Relaxed structures: CsCl

In CsCl, every Cl atom was replaced by Br, I or Au. Each began in the structure of CsCl, and the atoms and the lattice relaxed within its symmetry.

CsCl (Pm-3m), relaxed in AM05 (SIESTA):
{"group": "Pm-3m", "cell": {"a": 4.13}, "sites": [["Cl", "1b", 0.5, 0.5, 0.5], ["Cs", "1a", 0, 0, 0]]}

CsBr (Pm-3m), relaxed in PBEsol (Quantum ESPRESSO):
{"group": "Pm-3m", "cell": {"a": 4.237}, "sites": [["Br", "1b", 0.5, 0.5, 0.5], ["Cs", "1a", 0, 0, 0]]}

CsBr (Pm-3m), relaxed in LDA (VASP):
{"group": "Pm-3m", "cell": {"a": 4.147}, "sites": [["Br", "1b", 0.5, 0.5, 0.5], ["Cs", "1a", 0, 0, 0]]}

CsBr (Pm-3m), relaxed in AM05 (SIESTA):
{"group": "Pm-3m", "cell": {"a": 4.31}, "sites": [["Br", "1b", 0.5, 0.5, 0.5], ["Cs", "1a", 0, 0, 0]]}

CsI (Pm-3m), relaxed in AM05 (SIESTA):
{"group": "Pm-3m", "cell": {"a": 4.586}, "sites": [["Cs", "1a", 0, 0, 0], ["I", "1b", 0.5, 0.5, 0.5]]}

CsAu (Pm-3m), relaxed in PBEsol (Quantum ESPRESSO):
{"group": "Pm-3m", "cell": {"a": 4.15}, "sites": [["Au", "1b", 0.5, 0.5, 0.5], ["Cs", "1a", 0, 0, 0]]}

CsAu (Pm-3m), relaxed in AM05 (SIESTA):
{"group": "Pm-3m", "cell": {"a": 4.188}, "sites": [["Au", "1b", 0.5, 0.5, 0.5], ["Cs", "1a", 0, 0, 0]]}

CsBr (Pm-3m), held on the lattice of CsCl, relaxed in PBEsol (Quantum ESPRESSO):
{"group": "Pm-3m", "cell": {"a": 4.063}, "sites": [["Br", "1b", 0.5, 0.5, 0.5], ["Cs", "1a", 0, 0, 0]]}

CsBr (Pm-3m), held on the lattice of CsCl, relaxed in LDA (VASP):
{"group": "Pm-3m", "cell": {"a": 3.975}, "sites": [["Br", "1b", 0.5, 0.5, 0.5], ["Cs", "1a", 0, 0, 0]]}

CsBr (Pm-3m), held on the lattice of CsCl, relaxed in r2SCAN (VASP):
{"group": "Pm-3m", "cell": {"a": 4.139}, "sites": [["Br", "1b", 0.5, 0.5, 0.5], ["Cs", "1a", 0, 0, 0]]}

CsBr (Pm-3m), held on the lattice of CsCl, relaxed in AM05 (SIESTA):
{"group": "Pm-3m", "cell": {"a": 4.13}, "sites": [["Br", "1b", 0.5, 0.5, 0.5], ["Cs", "1a", 0, 0, 0]]}
